Na2MgGeO4 (Pmm2)

Na2MgGeO4 was derived from Na2CdGeO4 (Pmm2; itself made from LiMnO2 by substitution) by replacing Cd by Mg.

Structure relaxed by PBEsol in the program VASP. Also run on that structure: the hybrid r2SCAN0 (VASP) and SCAN (VASP). Relaxed separately: the machine-learned potential MACE-MPA-0.

Computing times, on virtual CPUs of a shared server
Method | k-points | One run
PBEsol (VASP) | 8×6×4 | 81 s on 1 CPU
SCAN (VASP) | 8×6×4 | 4.7 min on 2 CPUs
r2SCAN0 (VASP) | 5×3×2 | 5.2 min on 2 CPUs
MACE-MPA-0 | n/a | under 1 s on 1 CPU
One run is the wall time to compute the 8-atom cell from scratch, at fixed geometry with those k-points, plus any analysis of its bands, orbitals and charges, which differs between methods.

A machine-learned potential finds that this structure, once disturbed, distorts and gains at least 52 meV per atom.

Property | Method and value
Band gap (eV) | PBEsol gives 0.34, r2SCAN0 gives 2.88, SCAN gives 0.66
Formation energy (eV/atom) | PBEsol gives −1.901, MACE-MPA-0 gives −1.931
Volume per atom (Å³) | PBEsol gives 10.41, MACE-MPA-0 gives 10.87
Harmonic-mean electron mass (m_e) | PBEsol gives 0.258
Highest TO phonon at Γ (cm⁻¹) | PBEsol gives 621, MACE-MPA-0 gives 589

In PBEsol the gap is direct; the valence edge is mainly O p; the conduction edge is mainly Ge s, O p and O s. Local-orbital PBE in the program CP2K has no result, as it failed a test of convergence.

At 0 K, PBEsol finds it unstable, with imaginary vibration at the zone centre (down to 251i cm⁻¹).

The crystal is orthorhombic (Pmm2). Its primitive cell in POSCAR format:
Na2MgGeO4
1.0
2.9196 0 0
0 4.2205 0
0 0 6.7576
O Na Ge Mg
4 2 1 1
Direct
0.5 0 0.3326
0 0.5 0.0677
0.5 0 0.9022
0 0.5 0.6972
0.5 0.5 0.386
0 0 0.599
0.5 0.5 0.8799
0 0 0.1354

Na has 6 O at 2.14 to 2.60 Å; Mg has 6 O at 1.98 to 2.16 Å; Ge has 6 O at 1.91 to 2.12 Å.